Relaxed structures: BaNbO3

Biaxial strain was applied to BaNbO3 in the (110) plane. Positive strain is tensile. The atoms and the rest of the lattice relaxed, so that the only stress is the imposed one.

BaNbO3 (Pm-3m), relaxed in rMS-RPBEl (VASP):
{"group": "Pm-3m", "cell": {"a": 4.119}, "sites": [["Ba", "1a", 0, 0, 0], ["Nb", "1b", 0.5, 0.5, 0.5], ["O", "3c", 0, 0.5, 0.5]]}

BaNbO3 (Pm-3m), -2% biaxial strain in the (110) plane, relaxed in r2SCAN (VASP):
{"group": "Cmmm", "cell": {"a": 5.682, "b": 5.896, "c": 4.018}, "sites": [["Ba", "2a", 0, 0, 0], ["Nb", "2c", 0, 0.5, 0.5], ["O", "2b", 0, 0.5, 0], ["O", "4f", 0.25, 0.25, 0.5]]}

BaNbO3 (Pm-3m), -2% biaxial strain in the (110) plane, relaxed in PBEsol (VASP):
{"group": "Cmmm", "cell": {"a": 5.643, "b": 5.859, "c": 3.99}, "sites": [["Ba", "2a", 0, 0, 0], ["Nb", "2c", 0, 0.5, 0.5], ["O", "2b", 0, 0.5, 0], ["O", "4f", 0.25, 0.25, 0.5]]}

BaNbO3 (Pm-3m), -2% biaxial strain in the (110) plane, relaxed in rMS-RPBEl (VASP):
{"group": "Cmmm", "cell": {"a": 5.709, "b": 5.923, "c": 4.037}, "sites": [["Ba", "2a", 0, 0, 0], ["Nb", "2c", 0, 0.5, 0.5], ["O", "2b", 0, 0.5, 0], ["O", "4f", 0.25, 0.25, 0.5]]}

BaNbO3 (Pm-3m), -1% biaxial strain in the (110) plane, relaxed in r2SCAN (VASP):
{"group": "Cmmm", "cell": {"a": 5.74, "b": 5.847, "c": 4.059}, "sites": [["Ba", "2a", 0, 0, 0], ["Nb", "2c", 0, 0.5, 0.5], ["O", "2b", 0, 0.5, 0], ["O", "4f", 0.25, 0.25, 0.5]]}

BaNbO3 (Pm-3m), -1% biaxial strain in the (110) plane, relaxed in PBEsol (VASP):
{"group": "Cmmm", "cell": {"a": 5.701, "b": 5.808, "c": 4.031}, "sites": [["Ba", "2a", 0, 0, 0], ["Nb", "2c", 0, 0.5, 0.5], ["O", "2b", 0, 0.5, 0], ["O", "4f", 0.25, 0.25, 0.5]]}

BaNbO3 (Pm-3m), -1% biaxial strain in the (110) plane, relaxed in rMS-RPBEl (VASP):
{"group": "Cmmm", "cell": {"a": 5.767, "b": 5.874, "c": 4.078}, "sites": [["Ba", "2a", 0, 0, 0], ["Nb", "2c", 0, 0.5, 0.5], ["O", "2b", 0, 0.5, 0], ["O", "4f", 0.25, 0.25, 0.5]]}

BaNbO3 (Pm-3m), +1% biaxial strain in the (110) plane, relaxed in r2SCAN (VASP):
{"group": "Cmmm", "cell": {"a": 5.751, "b": 5.856, "c": 4.141}, "sites": [["Ba", "2a", 0, 0, 0], ["Nb", "2c", 0, 0.5, 0.5], ["O", "2b", 0, 0.5, 0], ["O", "4f", 0.25, 0.25, 0.5]]}

BaNbO3 (Pm-3m), +1% biaxial strain in the (110) plane, relaxed in PBEsol (VASP):
{"group": "Cmmm", "cell": {"a": 5.71, "b": 5.816, "c": 4.112}, "sites": [["Ba", "2a", 0, 0, 0], ["Nb", "2c", 0, 0.5, 0.5], ["O", "2b", 0, 0.5, 0], ["O", "4f", 0.25, 0.25, 0.5]]}

BaNbO3 (Pm-3m), +1% biaxial strain in the (110) plane, relaxed in rMS-RPBEl (VASP):
{"group": "Cmmm", "cell": {"a": 5.779, "b": 5.884, "c": 4.16}, "sites": [["Ba", "2a", 0, 0, 0], ["Nb", "2c", 0, 0.5, 0.5], ["O", "2b", 0, 0.5, 0], ["O", "4f", 0.25, 0.25, 0.5]]}

BaNbO3 (Pm-3m), +2% biaxial strain in the (110) plane, relaxed in r2SCAN (VASP):
{"group": "Cmmm", "cell": {"a": 5.706, "b": 5.914, "c": 4.182}, "sites": [["Ba", "2a", 0, 0, 0], ["Nb", "2c", 0, 0.5, 0.5], ["O", "2b", 0, 0.5, 0], ["O", "4f", 0.25, 0.25, 0.5]]}

BaNbO3 (Pm-3m), +2% biaxial strain in the (110) plane, relaxed in PBEsol (VASP):
{"group": "Cmmm", "cell": {"a": 5.665, "b": 5.873, "c": 4.153}, "sites": [["Ba", "2a", 0, 0, 0], ["Nb", "2c", 0, 0.5, 0.5], ["O", "2b", 0, 0.5, 0], ["O", "4f", 0.25, 0.25, 0.5]]}

BaNbO3 (Pm-3m), +2% biaxial strain in the (110) plane, relaxed in rMS-RPBEl (VASP):
{"group": "Cmmm", "cell": {"a": 5.735, "b": 5.942, "c": 4.202}, "sites": [["Ba", "2a", 0, 0, 0], ["Nb", "2c", 0, 0.5, 0.5], ["O", "2b", 0, 0.5, 0], ["O", "4f", 0.25, 0.25, 0.5]]}

BaNbO3 (Pm-3m), +2% biaxial strain in the (110) plane, other dimensions held, relaxed in r2SCAN (VASP):
{"group": "Cmmm", "cell": {"a": 5.798, "b": 5.914, "c": 4.182}, "sites": [["Ba", "2a", 0, 0, 0], ["Nb", "2c", 0, 0.5, 0.5], ["O", "2b", 0, 0.5, 0], ["O", "4f", 0.25, 0.25, 0.5]]}

BaNbO3 (Pm-3m), +2% biaxial strain in the (110) plane, other dimensions held, relaxed in PBEsol (VASP):
{"group": "Cmmm", "cell": {"a": 5.758, "b": 5.873, "c": 4.153}, "sites": [["Ba", "2a", 0, 0, 0], ["Nb", "2c", 0, 0.5, 0.5], ["O", "2b", 0, 0.5, 0], ["O", "4f", 0.25, 0.25, 0.5]]}

BaNbO3 (Pm-3m), +2% biaxial strain in the (110) plane, other dimensions held, relaxed in rMS-RPBEl (VASP):
{"group": "Cmmm", "cell": {"a": 5.825, "b": 5.942, "c": 4.202}, "sites": [["Ba", "2a", 0, 0, 0], ["Nb", "2c", 0, 0.5, 0.5], ["O", "2b", 0, 0.5, 0], ["O", "4f", 0.25, 0.25, 0.5]]}
